Relaxed structures: InAs

Films of InAs were cut with (001) or (110) faces. Each has the bulk's composition, and bare surfaces. The in-plane lattice was held at the bulk's, and all atoms relaxed.

InAs (Fm-3m), relaxed in vdW-DF-cx (SIESTA):
{"group": "Fm-3m", "cell": {"a": 5.732}, "sites": [["As", "4b", 0, 0, 0.5], ["In", "4a", 0, 0, 0]]}

The (001) surface of InAs (Fm-3m), 11.3 Å film, relaxed in r2SCAN (our DFT code):
8
Lattice="4.0187 0 0 0 4.0187 0 0 0 21.4786" pbc="T T F"
As 0 0 6.425
In 2.009 2.009 6.649
In 0 0 9.208
As 2.009 2.009 9.434
As 0 0 12.044
In 2.009 2.009 12.271
In 0 0 14.829
As 2.009 2.009 15.053

The (001) surface of InAs (Fm-3m), 11.3 Å film, relaxed in PBEsol (VASP):
8
Lattice="3.9984 0 0 0 3.9984 0 0 0 21.4786" pbc="T T F"
As 0 0 6.442
In 1.999 1.999 6.696
In 0 0 9.201
As 1.999 1.999 9.466
As 0 0 12.012
In 1.999 1.999 12.277
In 0 0 14.783
As 1.999 1.999 15.036

The (001) surface of InAs (Fm-3m), 11.3 Å film, relaxed in vdW-DF-cx (SIESTA):
8
Lattice="4.0531 0 0 0 4.0531 0 0 0 21.4786" pbc="T T F"
As 0 0 6.394
In 2.027 2.027 6.637
In 0 0 9.187
As 2.027 2.027 9.442
As 0 0 12.036
In 2.027 2.027 12.291
In 0 0 14.842
As 2.027 2.027 15.085

The (110) surface of InAs (Fm-3m), 12.0 Å film, relaxed in PBEsol (VASP):
12
Lattice="3.9984 0 0 0 5.6545 0 0 0 22.9922" pbc="T T F"
As 1.999 0 6.42
In 1.999 2.827 6.686
In 0 0 8.275
As 0 2.827 8.56
As 1.999 0 10.438
In 1.999 2.827 10.62
In 0 0 12.372
As 0 2.827 12.554
As 1.999 0 14.432
In 1.999 2.827 14.717
In 0 0 16.306
As 0 2.827 16.572

The (110) surface of InAs (Fm-3m), 12.0 Å film, relaxed in vdW-DF-cx (SIESTA):
12
Lattice="4.0531 0 0 0 5.732 0 0 0 22.9922" pbc="T T F"
As 2.027 0 6.354
In 2.027 2.866 6.598
In 0 0 8.238
As 0 2.866 8.511
As 2.027 0 10.434
In 2.027 2.866 10.596
In 0 0 12.396
As 0 2.866 12.558
As 2.027 0 14.481
In 2.027 2.866 14.755
In 0 0 16.394
As 0 2.866 16.638
